CoMgIn3 (Pm-3m)

This crystal was derived from CoIn4 (Pm-3m) by replacing 25% of the In by Mg in an ordered pattern.

We optimised the atoms and lattice with plane-wave r2SCAN in our DFT code, keeping the symmetry. For comparison we relaxed it with the hybrid HSE06 (our DFT code), PBEsol (VASP) and the machine-learned potential PET-OMat-S.

Computing times, on virtual CPUs of a shared AMD EPYC server
Method | k-points | One run
r2SCAN (our DFT code) | 7×7×7 | 24 s on 1 CPU
r2SCAN (VASP) | 7×7×7 | not given
PBEsol (VASP) | 7×7×7 | not given
mBEEF (VASP) | 7×7×7 | not given
HSE06 (our DFT code) | 6×6×6 | 39 s on 2 CPUs
PET-OMat-S | n/a | under 1 s on 1 CPU
One run is the wall time to compute the 5-atom cell from scratch, at fixed geometry with those k-points, plus any analysis of its bands, orbitals and charges, which differs between methods.

r2SCAN: This metal's shear constants change too much with the k-mesh or smearing to give. The properties listed below are for a state with no moment on Co. HSE06 tends to make a metal's bands too wide and its moments too large, so a GGA is often nearer to measurement. The density of states is a broadened average over interpolated bands, and can be 20% or more from the value at the Fermi level itself.

The crystal is cubic (Pm-3m). Its primitive cell in extended XYZ format, in Å:
5
Lattice="4.9121 0 0 0 4.9121 0 0 0 4.9121" pbc="T T T"
Co 0 0 0
Mg 2.456 2.456 2.456
In 2.456 0 0
In 0 2.456 0
In 0 0 2.456

Property | r2SCAN | HSE06 | PBEsol | PET-OMat-S
Formation energy (eV/atom) | 0.140 | 0.189 | 0.085 | 0.080
Volume per atom (Å³) | 23.71 | 23.76 | 23.36 | 24.76
Bulk modulus (GPa) | 58 | n/a | 59 | 52
Density of states within 0.4 eV of E_F (states/eV per atom) | 0.47 | 0.39 | 0.51 | n/a
Shear modulus (GPa) | n/a | n/a | n/a | 17

It has no band gap in r2SCAN. It has none in HSE06 either.

At 0 K, PBEsol finds no imaginary vibration at the zone centre, though HSE06 finds almost no stiffness against one strain. In r2SCAN it is unstable against its elements.